Relaxed structures: NbSi2

Biaxial strain was applied to NbSi2 in the (0001) plane. Positive strain is tensile. The atoms and the rest of the lattice relaxed, so that the only stress is the imposed one.

NbSi2 (P6422), -1.2% biaxial strain in the (0001) plane, relaxed in r2SCAN (VASP):
{"group": "P6_422", "cell": {"a": 4.736, "c": 6.601}, "sites": [["Nb", "3c", 0, 0.5, "1/3"], ["Si", "6i", 0.159, 0.3179, 0]]}

NbSi2 (P6422), -1.2% biaxial strain in the (0001) plane, relaxed in PBEsol (VASP):
{"group": "P6_422", "cell": {"a": 4.712, "c": 6.595}, "sites": [["Nb", "3c", 0, 0.5, "1/3"], ["Si", "6i", 0.1601, 0.3201, 0]]}

NbSi2 (P6422), -2.4% biaxial strain in the (0001) plane, relaxed in r2SCAN (VASP):
{"group": "P6_422", "cell": {"a": 4.678, "c": 6.63}, "sites": [["Nb", "3c", 0, 0.5, "1/3"], ["Si", "6i", 0.1596, 0.3191, 0]]}

NbSi2 (P6422), -2.4% biaxial strain in the (0001) plane, relaxed in PBEsol (VASP):
{"group": "P6_422", "cell": {"a": 4.654, "c": 6.627}, "sites": [["Nb", "3c", 0, 0.5, "1/3"], ["Si", "6i", 0.1606, 0.3213, 0]]}

NbSi2 (P6422), -3.6% biaxial strain in the (0001) plane, relaxed in r2SCAN (VASP):
{"group": "P6_422", "cell": {"a": 4.621, "c": 6.672}, "sites": [["Nb", "3c", 0, 0.5, "1/3"], ["Si", "6i", 0.1604, 0.3208, 0]]}

NbSi2 (P6422), -3.6% biaxial strain in the (0001) plane, relaxed in PBEsol (VASP):
{"group": "P6_422", "cell": {"a": 4.597, "c": 6.669}, "sites": [["Nb", "3c", 0, 0.5, "1/3"], ["Si", "6i", 0.1614, 0.3227, 0]]}

NbSi2 (P6422), -3.6% biaxial strain in the (0001) plane, other dimensions held, relaxed in r2SCAN (VASP):
{"group": "P6_422", "cell": {"a": 4.621, "c": 6.576}, "sites": [["Nb", "3c", 0, 0.5, "1/3"], ["Si", "6i", 0.1599, 0.3197, 0]]}

NbSi2 (P6422), -3.6% biaxial strain in the (0001) plane, other dimensions held, relaxed in PBEsol (VASP):
{"group": "P6_422", "cell": {"a": 4.597, "c": 6.568}, "sites": [["Nb", "3c", 0, 0.5, "1/3"], ["Si", "6i", 0.1609, 0.3217, 0]]}
